Crystal record: Sr2TeSe2 (I4/mmm)

This crystal was modelled from Ba2TeSe2 (I4/mmm) by replacing Ba by Sr.

The geometry is from HSE06 (VASP, 520 eV cutoff) under symmetry constraints. Single-point runs followed with RPA@r2SCAN (VASP). Values from r2SCAN (VASP) follow a separate relaxation.

Computing times, on virtual CPUs of a shared Intel Xeon server
Method | k-points | One run
HSE06 (VASP) | 3×3×3 | not given
r2SCAN (VASP) | 6×6×6 | not given
GLLB-SC (GPAW) | 6×6×6 | 3.8 min on 2 CPUs
PBE0 (VASP) | 3×3×3 | not given
RPA@r2SCAN (VASP) | n/a | not given
HSE06+BSE (VASP) | 6×6×6 | not given
One run is the wall time to compute the 5-atom cell from scratch, at fixed geometry with those k-points, plus any analysis of its bands, orbitals and charges, which differs between methods. Semilocal runs correct the energies, forces and stresses of HSE06 (VASP) for a coarse k-mesh, and a single run's time leaves them out. The time of a method with +BSE in its name includes its semilocal bands and screening, but not the run whose gap it borrows. The RPA's time for a cell covers about twenty starts of its program, on the primitive cell and several k-meshes, which count as one run.

A machine-learned potential finds that this structure, once disturbed, distorts and gains at least 40 meV per atom. Spin-orbit coupling is left out of the properties listed below, though the crystal holds Te. The RPA's numerical error is about 5 meV per atom in a crystal with a clear gap and 15 in one without, or at times three times that, so it doesn't resolve smaller differences. Optical values are for the mean permittivity over polarisations, from direct transitions, broadened by 0.1 eV or more, and lack excitons, local fields and phonons. They have a k-mesh of their own (10×10×10), which can leave them a few per cent off. For HSE06 they come from its own bands, often on a coarser mesh. The onset of absorption is not the band gap. In tests on known crystals, it was typically 23% too low in PBEsol and 8% too low in r2SCAN, but 9% too high with the hybrid HSE06. The HSE06 k-mesh is coarse, which can put its gap about 0.1 eV off.

The crystal is tetragonal (I4/mmm). Its primitive cell in POSCAR format:
Sr2TeSe2
1.0
0 -4.3277 0
-4.3277 0 0
2.1638 -2.1638 -8.3044
Se Te Sr
2 1 2
Direct
0.1703 0.8297 0.6594
0.8297 0.1703 0.3406
0 0 0
0.3637 0.6363 0.2725
0.6363 0.3637 0.7275

Band gap (eV): HSE06 gives 1.44, r2SCAN gives 1.00
Formation energy (eV/atom): HSE06 gives −1.666, r2SCAN gives −1.753, RPA@r2SCAN gives −1.741
Volume per atom (Å³): HSE06 gives 31.11, r2SCAN gives 31.20
Onset of strong absorption (10 per μm), in eV: HSE06 gives 2.54, r2SCAN gives 2.19

In HSE06 the gap is indirect. PBE0 typically makes a semiconductor's gap 0.5 eV too wide. The hybrid PBE0 in the program VASP disagrees on the band gap, giving 2.09 eV. Local-orbital LDA in the program SIESTA disagrees on the band gap, giving 0.50 eV. Excitons were added by the Bethe-Salpeter equation (HSE06+BSE, in VASP), on r2SCAN bands moved rigidly to the gap of HSE06. In tests, such excitons' binding energies lay 10 to 90% above those of published calculations. The ions are held still. In a polar crystal their screening weakens the real binding, at times severalfold if it is well under 1 eV. In HSE06+BSE, the lowest direct exciton's binding energy is 0.33 eV. The binding energy counts from the smallest direct gap, and that exciton is dark or weak.

At 0 K, PBEsol in the program VASP finds a vibration that is very soft or unstable, though SG4 in the program VASP finds no imaginary vibration at the zone centre.